Relaxed structures: AlB2

Films of AlB2 with (11-20) faces were cut to different thicknesses. Each has the bulk's composition, and bare surfaces. The in-plane lattice was held at the bulk's, and all atoms relaxed.

The (11-20) surface of AlB2 (P6/mmm), 6.0 Å film, relaxed in PBEsol (GPAW):
12
Lattice="3.2595 0 0 0 5.1985 0 0 0 17.5004" pbc="T T F"
Al 0 2.599 6.305
B 1.63 0.83 6.543
B 1.63 4.369 6.543
Al 0 0 7.92
B 1.63 1.75 8.001
B 1.63 3.448 8.001
B 1.63 0.849 9.499
B 1.63 4.349 9.499
Al 0 2.599 9.581
B 1.63 1.769 10.957
B 1.63 3.429 10.957
Al 0 0 11.195

The (11-20) surface of AlB2 (P6/mmm), 7.5 Å film, relaxed in PBEsol (GPAW):
15
Lattice="3.2595 0 0 0 5.1985 0 0 0 19.0005" pbc="T T F"
Al 0 2.599 6.285
B 1.63 0.828 6.529
B 1.63 4.371 6.529
Al 0 0 7.871
B 1.63 1.743 7.995
B 1.63 3.455 7.995
B 1.63 0.856 9.5
Al 0 2.599 9.5
B 1.63 4.343 9.5
B 1.63 1.743 11.006
B 1.63 3.455 11.006
Al 0 0 11.129
B 1.63 0.828 12.471
B 1.63 4.371 12.471
Al 0 2.599 12.716

The (11-20) surface of AlB2 (P6/mmm), 9.0 Å film, relaxed in PBEsol (GPAW):
18
Lattice="3.2595 0 0 0 5.1985 0 0 0 20.5007" pbc="T T F"
Al 0 2.599 6.28
B 1.63 0.83 6.525
B 1.63 4.368 6.525
Al 0 0 7.858
B 1.63 1.744 7.997
B 1.63 3.454 7.997
B 1.63 0.859 9.5
Al 0 2.599 9.478
B 1.63 4.339 9.5
Al 0 0 11.023
B 1.63 1.74 11
B 1.63 3.459 11
B 1.63 0.855 12.504
B 1.63 4.344 12.504
Al 0 2.599 12.642
B 1.63 1.769 13.976
B 1.63 3.43 13.976
Al 0 0 14.22

The (11-20) surface of AlB2 (P6/mmm), 10.5 Å film, relaxed in PBEsol (GPAW):
21
Lattice="3.2595 0 0 0 5.1985 0 0 0 22.0008" pbc="T T F"
Al 0 2.599 6.284
B 1.63 0.827 6.531
B 1.63 4.372 6.531
Al 0 0 7.856
B 1.63 1.744 7.997
B 1.63 3.454 7.997
B 1.63 0.859 9.502
Al 0 2.599 9.458
B 1.63 4.34 9.502
Al 0 0 11
B 1.63 1.738 11
B 1.63 3.46 11
B 1.63 0.859 12.499
Al 0 2.599 12.543
B 1.63 4.34 12.499
B 1.63 1.744 14.004
B 1.63 3.454 14.004
Al 0 0 14.145
B 1.63 0.827 15.47
B 1.63 4.372 15.47
Al 0 2.599 15.717
